Relaxed structures: Sr2RuO2S2

Biaxial strain was applied to Sr2RuO2S2 in the (001) plane. Positive strain is tensile. Indices refer to the conventional cell of the ordered crystal (Imm2). The atoms and the rest of the lattice relaxed, so that the only stress is the imposed one.

Sr2RuO2S2 (Imm2), unstable to distortion according to a learned potential, relaxed in r2SCAN (VASP):
{"group": "Imm2", "cell": {"a": 3.849, "b": 4.59, "c": 14.5}, "sites": [["O", "2a", 0, 0, 0.1612], ["O", "2b", 0, 0.5, 0.5261], ["Ru", "2a", 0, 0, 0.0236], ["S", "2a", 0, 0, 0.8366], ["S", "2b", 0, 0.5, 0.9849], ["Sr", "2a", 0, 0, 0.3297], ["Sr", "2a", 0, 0, 0.6379]]}

Sr2RuO2S2 (Imm2), unstable to distortion according to a learned potential, relaxed in PBEsol (VASP):
{"group": "Imm2", "cell": {"a": 3.821, "b": 4.551, "c": 14.295}, "sites": [["O", "2a", 0, 0, 0.1622], ["O", "2b", 0, 0.5, 0.5258], ["Ru", "2a", 0, 0, 0.0228], ["S", "2a", 0, 0, 0.8393], ["S", "2b", 0, 0.5, 0.9829], ["Sr", "2a", 0, 0, 0.3292], ["Sr", "2a", 0, 0, 0.6378]]}

Sr2RuO2S2 (Imm2), -1% biaxial strain in the (001) plane, relaxed in r2SCAN (VASP):
{"group": "Imm2", "cell": {"a": 3.81, "b": 4.544, "c": 14.599}, "sites": [["O", "2a", 0, 0, 0.161], ["O", "2b", 0, 0.5, 0.5263], ["Ru", "2a", 0, 0, 0.0238], ["S", "2a", 0, 0, 0.8363], ["S", "2b", 0, 0.5, 0.9848], ["Sr", "2a", 0, 0, 0.3292], ["Sr", "2a", 0, 0, 0.6386]]}

Sr2RuO2S2 (Imm2), -1% biaxial strain in the (001) plane, relaxed in PBEsol (VASP):
{"group": "Imm2", "cell": {"a": 3.783, "b": 4.505, "c": 14.38}, "sites": [["O", "2a", 0, 0, 0.1621], ["O", "2b", 0, 0.5, 0.5261], ["Ru", "2a", 0, 0, 0.0228], ["S", "2a", 0, 0, 0.8392], ["S", "2b", 0, 0.5, 0.9827], ["Sr", "2a", 0, 0, 0.3286], ["Sr", "2a", 0, 0, 0.6385]]}

Sr2RuO2S2 (Imm2), +1% biaxial strain in the (001) plane, relaxed in r2SCAN (VASP):
{"group": "Imm2", "cell": {"a": 3.887, "b": 4.636, "c": 14.41}, "sites": [["O", "2a", 0, 0, 0.1613], ["O", "2b", 0, 0.5, 0.5259], ["Ru", "2a", 0, 0, 0.0235], ["S", "2a", 0, 0, 0.8369], ["S", "2b", 0, 0.5, 0.9851], ["Sr", "2a", 0, 0, 0.3301], ["Sr", "2a", 0, 0, 0.6372]]}

Sr2RuO2S2 (Imm2), +1% biaxial strain in the (001) plane, relaxed in PBEsol (VASP):
{"group": "Imm2", "cell": {"a": 3.86, "b": 4.596, "c": 14.213}, "sites": [["O", "2a", 0, 0, 0.1623], ["O", "2b", 0, 0.5, 0.5258], ["Ru", "2a", 0, 0, 0.0227], ["S", "2a", 0, 0, 0.8393], ["S", "2b", 0, 0.5, 0.9832], ["Sr", "2a", 0, 0, 0.3297], ["Sr", "2a", 0, 0, 0.6371]]}

Sr2RuO2S2 (Imm2), +2% biaxial strain in the (001) plane, relaxed in r2SCAN (VASP):
{"group": "Imm2", "cell": {"a": 3.926, "b": 4.682, "c": 14.32}, "sites": [["O", "2a", 0, 0, 0.1614], ["O", "2b", 0, 0.5, 0.5259], ["Ru", "2a", 0, 0, 0.0234], ["S", "2a", 0, 0, 0.8371], ["S", "2b", 0, 0.5, 0.9853], ["Sr", "2a", 0, 0, 0.3307], ["Sr", "2a", 0, 0, 0.6363]]}

Sr2RuO2S2 (Imm2), +2% biaxial strain in the (001) plane, relaxed in PBEsol (VASP):
{"group": "Imm2", "cell": {"a": 3.898, "b": 4.642, "c": 14.13}, "sites": [["O", "2a", 0, 0, 0.1624], ["O", "2b", 0, 0.5, 0.5258], ["Ru", "2a", 0, 0, 0.0227], ["S", "2a", 0, 0, 0.8393], ["S", "2b", 0, 0.5, 0.9834], ["Sr", "2a", 0, 0, 0.3303], ["Sr", "2a", 0, 0, 0.6362]]}

Sr2RuO2S2 (Imm2), +2% biaxial strain in the (001) plane, other dimensions held, relaxed in r2SCAN (VASP):
{"group": "Imm2", "cell": {"a": 3.926, "b": 4.682, "c": 14.501}, "sites": [["O", "2a", 0, 0, 0.1607], ["O", "2b", 0, 0.5, 0.5264], ["Ru", "2a", 0, 0, 0.0241], ["S", "2a", 0, 0, 0.8366], ["S", "2b", 0, 0.5, 0.9857], ["Sr", "2a", 0, 0, 0.3303], ["Sr", "2a", 0, 0, 0.6363]]}

Sr2RuO2S2 (Imm2), +2% biaxial strain in the (001) plane, other dimensions held, relaxed in PBEsol (VASP):
{"group": "Imm2", "cell": {"a": 3.898, "b": 4.642, "c": 14.295}, "sites": [["O", "2a", 0, 0, 0.1618], ["O", "2b", 0, 0.5, 0.5262], ["Ru", "2a", 0, 0, 0.0232], ["S", "2a", 0, 0, 0.8393], ["S", "2b", 0, 0.5, 0.9836], ["Sr", "2a", 0, 0, 0.3298], ["Sr", "2a", 0, 0, 0.6361]]}
